Trigonal Cd4Hg4Te3SSe4 from first principles

This crystal was derived from CdHgSSe (R3m; itself made from Cd2SeTe by substitution) by replacing 75% of the S by Te in an ordered pattern.

Method
We optimised the atoms and lattice with plane-wave PBEsol in Quantum ESPRESSO, keeping the symmetry. We then ran the hybrid HSE06 (VASP) on the result. For comparison we relaxed it with the machine-learned potential PET-OMAD-S.

Computing times, on virtual CPUs of a shared server
Method | k-points | One run
PBEsol (Quantum ESPRESSO) | 4×4×4 | 3.3 min on 8 CPUs
HSE06 (VASP) | 2×2×2 | not given
PET-OMAD-S | n/a | under 1 s on 1 CPU
One run is the wall time to compute the 16-atom cell from scratch, at fixed geometry with those k-points, plus any analysis of its bands, orbitals and charges, which differs between methods.

Spin-orbit coupling is left out of the properties listed below, though the crystal holds Hg and Te. The formation energy's elemental references include the S8 molecule.

Properties
Property | PBEsol | HSE06 | PET-OMAD-S
Band gap (eV) | 0.00 | 0.28 | n/a
Formation energy (eV/atom) | −0.300 | n/a | −0.310
Volume per atom (Å³) | 30.32 | n/a | 30.23
Bulk modulus (GPa) | n/a | n/a | 46

It has no band gap in PBEsol. Local-orbital PBE in the program CP2K disagrees on the volume per atom, giving 32.51 Å³.

Stability
At 0 K, PET-OMAD-S finds no imaginary vibration at the zone centre. Its PBEsol energy of mixing from CdHgSSe and CdHgTeSe in the R3m structure is +6 meV/atom.

Structure
data_Cd4Hg4Te3SSe4
_symmetry_space_group_name_H-M 'R3m'
_symmetry_Int_Tables_number 160
_cell_length_a 8.832
_cell_length_b 8.832
_cell_length_c 21.543
_cell_angle_alpha 90
_cell_angle_beta 90
_cell_angle_gamma 120
loop_
_atom_site_label
_atom_site_fract_x
_atom_site_fract_y
_atom_site_fract_z
Te1 0.502 0.004 0.1262
S1 0 0 0.123
Se1 0 0 0.6259
Se2 0.3328 0.1664 0.2913
Cd1 0.3074 0.1537 0.1685
Cd2 0 0 0.5045
Hg1 0.1662 0.3324 0.33
Hg2 0 0 0.9984